Computed properties of TaNi5 (P-62m)

This crystal was built from TaCu5 (P4/mmm) by relaxing it anew from a structure of space group P-62m, then replacing Cu by Ni.

VASP relaxed the cell in r2SCAN, with PBE PAW potentials (Ni, Ta_pv), a 500 eV cutoff, Gaussian smearing of 0.1 eV. That geometry also served for RPA@r2SCAN (VASP). A copy was also relaxed with PBEsol (VASP) and the machine-learned potential SevenNet-l3i5.

Computing times, on virtual CPUs of a shared Intel Xeon server
Method | k-points | One run
r2SCAN (VASP) | 9×9×8 | not given
r2SCAN (GPAW) | 9×9×8 | 2.3 min on 8 CPUs
PBEsol (VASP) | 9×9×8 | not given
MS-B86bl (VASP) | 9×9×8 | not given
rSCAN (VASP) | 9×9×8 | not given
RPA@r2SCAN (VASP) | n/a | not given
SevenNet-l3i5 | n/a | under 1 s on 1 CPU
PBEsol+DMFT (w2dynamics) | 16×16×16 | not given
One run is the wall time to compute the 6-atom cell from scratch, at fixed geometry with those k-points, plus any analysis of its bands, orbitals and charges, which differs between methods. The RPA's time for a cell covers about twenty starts of its program, on the primitive cell and several k-meshes, which count as one run. DMFT's k-points and times are for primitive cells, which can have fewer atoms, and one run covers its bands and all the iterations of its loop.

The properties listed below are for a state with no moment on Ni. The RPA's numerical error is about 5 meV per atom in a crystal with a clear gap and 15 in one without, or at times three times that, so it doesn't resolve smaller differences. Its formation energies count from magnetic elements whose own energies can be 0.1 to 0.2 eV per atom off. The density of states is a broadened average over interpolated bands, and can be 20% or more from the value at the Fermi level itself.

The crystal is hexagonal (P-62m). Its primitive cell in extended XYZ format, in Å:
6
Lattice="4.4352 0 0 -2.2176 3.841 0 0 0 4.0576" pbc="T T T"
Ni 0 2.561 0
Ni 2.218 1.28 0
Ni 1.585 0 2.029
Ni 1.425 2.468 2.029
Ni -0.793 1.373 2.029
Ta 0 0 0

At 0 K, SevenNet-l3i5 finds no imaginary vibration in a supercell of 48 atoms.

Formation energy (eV/atom): r2SCAN gives −0.176, PBEsol gives −0.235, RPA@r2SCAN gives −0.215, SevenNet-l3i5 gives −0.260
Volume per atom (Å³): r2SCAN gives 11.52, PBEsol gives 11.40, SevenNet-l3i5 gives 11.77
Bulk modulus (GPa): SevenNet-l3i5 gives 198
Density of states at E_F (states/eV per atom): r2SCAN gives 0.76, PBEsol gives 0.78

It has no band gap in r2SCAN, and the states at the Fermi level are mainly Ni d. Dynamical mean-field theory (PBEsol+DMFT in w2dynamics; U = 8.5 eV and J = 0.93 eV on Ni d) describes the paramagnet at 600 K. Such results depend on U and J. The paramagnet is a Fermi liquid. It has a mass enhancement of 1.4 and no large unscreened d moment.